Tetragonal LaLi2Cu3 from first principles

LaLi2Cu3 was modelled from LaSc2Ag3 (P4/mmm) by replacing Sc by Li, then replacing Ag by Cu.

How was it computed?
We optimised the atoms and lattice with plane-wave r2SCAN in our DFT code, keeping the symmetry. For comparison we relaxed it with the hybrid HSE06 (our DFT code) and PBEsol (our DFT code).

Computing times, on virtual CPUs of a shared AMD EPYC server
Method | k-points | One run
r2SCAN (our DFT code) | 11×11×4 | 33 s on 1 CPU
PBEsol (our DFT code) | 11×11×4 | 19 s on 1 CPU
r2SCAN+SOC (our DFT code) | 11×11×4 | 92 s on 1 CPU
TASK (VASP) | 11×11×4 | not given
HISS (our DFT code) | 9×9×3 | 46 s on 2 CPUs
HSE06 (our DFT code) | 9×9×3 | 43 s on 2 CPUs
One run is the wall time to compute the 6-atom cell from scratch, at fixed geometry with those k-points, plus any analysis of its bands, orbitals and charges, which differs between methods.

A machine-learned potential finds that this structure, once disturbed, distorts and gains at least 30 meV per atom. HSE06 tends to make a metal's bands too wide and its moments too large, so a GGA is often nearer to measurement. The density of states is a broadened average over interpolated bands, and can be 20% or more from the value at the Fermi level itself.

Where are the atoms?
data_LaLi2Cu3
_symmetry_space_group_name_H-M 'P4/mmm'
_symmetry_Int_Tables_number 123
_cell_length_a 3.265
_cell_length_b 3.265
_cell_length_c 9.242
_cell_angle_alpha 90
_cell_angle_beta 90
_cell_angle_gamma 90
loop_
_atom_site_label
_atom_site_fract_x
_atom_site_fract_y
_atom_site_fract_z
Li1 0 0 0.3594
Cu1 0.5 0.5 0.5
Cu2 0.5 0.5 0.2304
La1 0 0 0

What does the calculation predict?
Property | r2SCAN | HSE06 | PBEsol
Formation energy (eV/atom) | 0.056 | 0.002 | 0.049
Volume per atom (Å³) | 16.42 | 17.27 | 15.75
Bulk modulus (GPa) | n/a | n/a | 53
Density of states at E_F (states/eV per atom) | 0.59 | 0.49 | 0.58
Highest phonon at Γ (cm⁻¹) | n/a | 386 | 414

It has no band gap in r2SCAN. It has none in HISS or HSE06 either.

What is known of its stability?
At 0 K, PBEsol finds no imaginary vibration at the zone centre, though the machine-learned potential PET-OMat-S finds it unstable, with imaginary vibration in a supercell of 24 atoms (down to 64i cm⁻¹). In r2SCAN it is unstable against its elements.